Hexagonal Mn3S2Se from first principles

Mn3S2Se was derived from Cd3S2Se (P63mc; itself made from CdS by substitution) by replacing Cd by Mn.

How was it computed?
r2SCAN: meta-GGA DFT (VASP), gave the structure
HSE06: hybrid DFT (VASP), at the r2SCAN geometry
PBEsol: plane-wave DFT (Quantum ESPRESSO), relaxed for itself

Computing times, on virtual CPUs of a shared Intel Xeon server
Method | k-points | One run
r2SCAN (VASP) | 9×9×2 | not given
r2SCAN (GPAW) | 9×9×2 | 10 min on 8 CPUs
PBEsol (Quantum ESPRESSO) | 9×9×2 | not given
revTPSS (VASP) | 9×9×2 | not given
r2SCAN+SOC (VASP) | 9×9×2 | not given
HSE06 (VASP) | 8×8×2 | not given
One run is the wall time to compute the 12-atom cell from scratch, at fixed geometry with those k-points, plus any analysis of its bands, orbitals and charges, which differs between methods. HSE06 (VASP) takes its exact exchange from every second k-point along each axis.

The formation energy's elemental references include antiferromagnetic fcc Mn and the S8 molecule. The spins were started parallel, and another order may lie lower.

Where are the atoms?
The crystal is hexagonal (P63mc). Its primitive cell in POSCAR format:
Mn3S2Se
1.0
4.0716 0 0
-2.0358 3.5261 0
0 0 19.7346
S Se Mn
4 2 6
Direct
0.3333 0.6667 0.1239
0.6667 0.3333 0.6239
0.3333 0.6667 0.4626
0.6667 0.3333 0.9626
0.6667 0.3333 0.2911
0.3333 0.6667 0.7911
0.6667 0.3333 0.1607
0.3333 0.6667 0.9999
0.6667 0.3333 0.4999
0.3333 0.6667 0.3388
0.6667 0.3333 0.8388
0.3333 0.6667 0.6607

What is known of its stability?
At 0 K, the machine-learned potential PET-OMat-S finds no imaginary vibration in a supercell of 48 atoms.

What does the calculation predict?
Property | Method and value
Band gap (eV) | r2SCAN gives 0.84, HSE06 gives 1.94, PBEsol gives 0.00
Formation energy (eV/atom) | r2SCAN gives −0.992, PBEsol gives −0.319
Spin moment per atom (μB) | r2SCAN gives 2.50, HSE06 gives 2.50, PBEsol gives 2.46
Volume per atom (Å³) | r2SCAN gives 23.61, PBEsol gives 22.35

In r2SCAN the valence edge is mainly Mn d and Se p; the conduction edge is mainly Mn d.